Relaxed structures: Ca2Ir3AuGe4

One point defect at a time was put into Ca2Ir3AuGe4: Ca vacancy; Ge vacancy (site 2 of 3); Au vacancy. The perfect cell has 40 atoms. Its lattice was held, and the atoms relaxed.

Ca2Ir3AuGe4 (P-4m2), relaxed in r2SCAN:
{"group": "P-4m2", "cell": {"a": 4.24, "c": 10.294}, "sites": [["Au", "1b", 0.5, 0.5, 0], ["Ca", "2g", 0, 0.5, 0.2573], ["Ge", "1c", 0.5, 0.5, 0.5], ["Ge", "1d", 0, 0, 0.5], ["Ge", "2g", 0, 0.5, 0.8609], ["Ir", "1a", 0, 0, 0], ["Ir", "2g", 0, 0.5, 0.6256]]}

Ca2Ir3AuGe4 (P-4m2), relaxed in PBEsol:
{"group": "P-4m2", "cell": {"a": 4.208, "c": 10.307}, "sites": [["Au", "1b", 0.5, 0.5, 0], ["Ca", "2g", 0, 0.5, 0.2571], ["Ge", "1c", 0.5, 0.5, 0.5], ["Ge", "1d", 0, 0, 0.5], ["Ge", "2g", 0, 0.5, 0.8604], ["Ir", "1a", 0, 0, 0], ["Ir", "2g", 0, 0.5, 0.6262]]}

A neutral Ca vacancy in Ca2Ir3AuGe4 (P-4m2), 40-atom cell, relaxed in r2SCAN:
39
Lattice="0 8.4797 0 -8.4797 0 0 4.2398 4.2398 10.2935" pbc="T T T"
Au -6.366 2.12 0.009
Au -2.114 2.12 0.009
Ir -4.24 4.242 0.006
Au -6.346 6.36 0.029
Au -2.133 6.36 0.029
Ir -4.24 8.477 0.006
Ge -6.392 4.218 1.436
Ge -2.088 4.218 1.436
Ge -6.392 8.502 1.436
Ge -2.088 8.502 1.436
Ca -4.24 2.12 2.643
Ca -4.24 6.36 2.66
Ca 0 6.36 2.653
Ir -6.372 4.238 3.854
Ir -2.108 4.238 3.854
Ir -6.372 8.481 3.854
Ir -2.108 8.481 3.854
Ge -2.095 2.12 5.128
Ge 2.095 2.12 5.128
Ge -4.24 4.239 5.126
Ge 0 4.22 5.145
Ge -6.36 6.36 5.135
Ge -2.12 6.36 5.135
Ge -4.24 8.48 5.126
Ge 0 8.499 5.145
Ir -4.24 6.36 6.423
Ir 0 6.36 6.447
Ir -4.24 10.6 6.431
Ir 0 10.6 6.462
Ca -2.123 4.238 7.646
Ca 2.123 4.238 7.646
Ca -2.123 8.482 7.646
Ca 2.123 8.482 7.646
Ge -4.24 6.36 8.866
Ge 0 6.36 8.877
Ge -4.24 10.6 8.865
Ge 0 10.6 8.874
Ir -4.24 8.499 10.273
Ir -4.24 12.7 10.273

A neutral Ca vacancy in Ca2Ir3AuGe4 (P-4m2), 40-atom cell, relaxed in PBEsol:
39
Lattice="0 8.4154 0 -8.4154 0 0 4.2077 4.2077 10.307" pbc="T T T"
Ir -4.208 4.21 0.014
Au -6.302 6.312 0.031
Au -2.113 6.312 0.031
Ir -4.208 8.413 0.014
Ge -6.352 4.18 1.446
Ge -2.064 4.18 1.446
Ge -6.352 8.443 1.446
Ge -2.064 8.443 1.446
Ca -4.208 2.104 2.647
Ca -4.208 6.312 2.656
Ca 0 6.312 2.658
Ir -6.319 4.209 3.854
Ir -2.096 4.209 3.854
Ir -6.319 8.414 3.854
Ir -2.096 8.414 3.854
Ge -2.078 2.104 5.132
Ge 2.078 2.104 5.132
Ge -4.208 4.208 5.138
Ge 0 4.187 5.147
Ge -6.311 6.312 5.144
Ge -2.104 6.312 5.144
Ge -4.208 8.415 5.138
Ge 0 8.436 5.147
Ir -4.208 6.312 6.442
Ir -4.208 10.519 6.443
Ir 0 6.312 6.458
Ir 0 10.519 6.48
Ca -2.103 4.203 7.658
Ca 2.103 4.203 7.658
Ca -2.103 8.42 7.658
Ca 2.103 8.42 7.658
Ge -4.208 6.312 8.87
Ge 0 6.312 8.879
Ge -4.208 10.519 8.865
Ge 0 10.519 8.887
Au -2.107 6.312 10.306
Au 2.107 6.312 10.306
Ir -4.208 8.434 10.28
Ir -4.208 12.604 10.28

A neutral Ge vacancy (site 2 of 3) in Ca2Ir3AuGe4 (P-4m2), 40-atom cell, relaxed in r2SCAN:
{"group": "I-4m2", "cell": {"a": 8.48, "c": 20.587}, "sites": [["Au", "8h", 0.2485, 0.2515, 0.75], ["Ca", "8i", 0, 0.2487, 0.8802], ["Ca", "8i", 0, 0.2525, 0.3794], ["Ge", "2b", 0, 0, 0.5], ["Ge", "4f", 0, 0.5, 0.0019], ["Ge", "8g", 0.2426, 0.2426, 0], ["Ge", "8i", 0, 0.2489, 0.1805], ["Ge", "8i", 0, 0.2496, 0.6791], ["Ir", "2c", 0, 0.5, 0.25], ["Ir", "2d", 0, 0.5, 0.75], ["Ir", "4e", 0, 0, 0.2512], ["Ir", "8i", 0, 0.2501, 0.0637], ["Ir", "8i", 0, 0.2512, 0.5609]]}

A neutral Ge vacancy (site 2 of 3) in Ca2Ir3AuGe4 (P-4m2), 40-atom cell, relaxed in PBEsol:
{"group": "I-4m2", "cell": {"a": 8.415, "c": 20.614}, "sites": [["Au", "8h", 0.2489, 0.2511, 0.75], ["Ca", "8i", 0, 0.2497, 0.8795], ["Ca", "8i", 0, 0.2523, 0.3794], ["Ge", "2b", 0, 0, 0.5], ["Ge", "4f", 0, 0.5, 0.0044], ["Ge", "8g", 0.2435, 0.2435, 0], ["Ge", "8i", 0, 0.2491, 0.6788], ["Ge", "8i", 0, 0.2505, 0.1798], ["Ir", "2c", 0, 0.5, 0.25], ["Ir", "2d", 0, 0.5, 0.75], ["Ir", "4e", 0, 0, 0.2511], ["Ir", "8i", 0, 0.244, 0.0634], ["Ir", "8i", 0, 0.2527, 0.5609]]}

A neutral Au vacancy in Ca2Ir3AuGe4 (P-4m2), 40-atom cell, relaxed in r2SCAN:
{"group": "I-4m2", "cell": {"a": 8.48, "c": 20.587}, "sites": [["Au", "2c", 0, 0.5, 0.25], ["Au", "4e", 0, 0, 0.2484], ["Ca", "8i", 0, 0.2472, 0.6223], ["Ca", "8i", 0, 0.2482, 0.1239], ["Ge", "2a", 0, 0, 0], ["Ge", "2b", 0, 0, 0.5], ["Ge", "4f", 0, 0.5, 0.507], ["Ge", "8g", 0.245, 0.245, 0], ["Ge", "8i", 0, 0.2508, 0.3217], ["Ge", "8i", 0, 0.2724, 0.8095], ["Ir", "8h", 0.2463, 0.2537, 0.25], ["Ir", "8i", 0, 0.2454, 0.9314], ["Ir", "8i", 0, 0.2559, 0.4404]]}

A neutral Au vacancy in Ca2Ir3AuGe4 (P-4m2), 40-atom cell, relaxed in PBEsol:
{"group": "I-4m2", "cell": {"a": 8.415, "c": 20.614}, "sites": [["Au", "2b", 0, 0, 0.5], ["Au", "4f", 0, 0.5, 0.0019], ["Ca", "8i", 0, 0.2524, 0.3746], ["Ca", "8i", 0, 0.2535, 0.8719], ["Ge", "2c", 0, 0.5, 0.25], ["Ge", "2d", 0, 0.5, 0.75], ["Ge", "4e", 0, 0, 0.2425], ["Ge", "8h", 0.2446, 0.2554, 0.25], ["Ge", "8i", 0, 0.2236, 0.0592], ["Ge", "8i", 0, 0.2494, 0.572], ["Ir", "8g", 0.2455, 0.2455, 0.5], ["Ir", "8i", 0, 0.2435, 0.6902], ["Ir", "8i", 0, 0.2553, 0.1807]]}
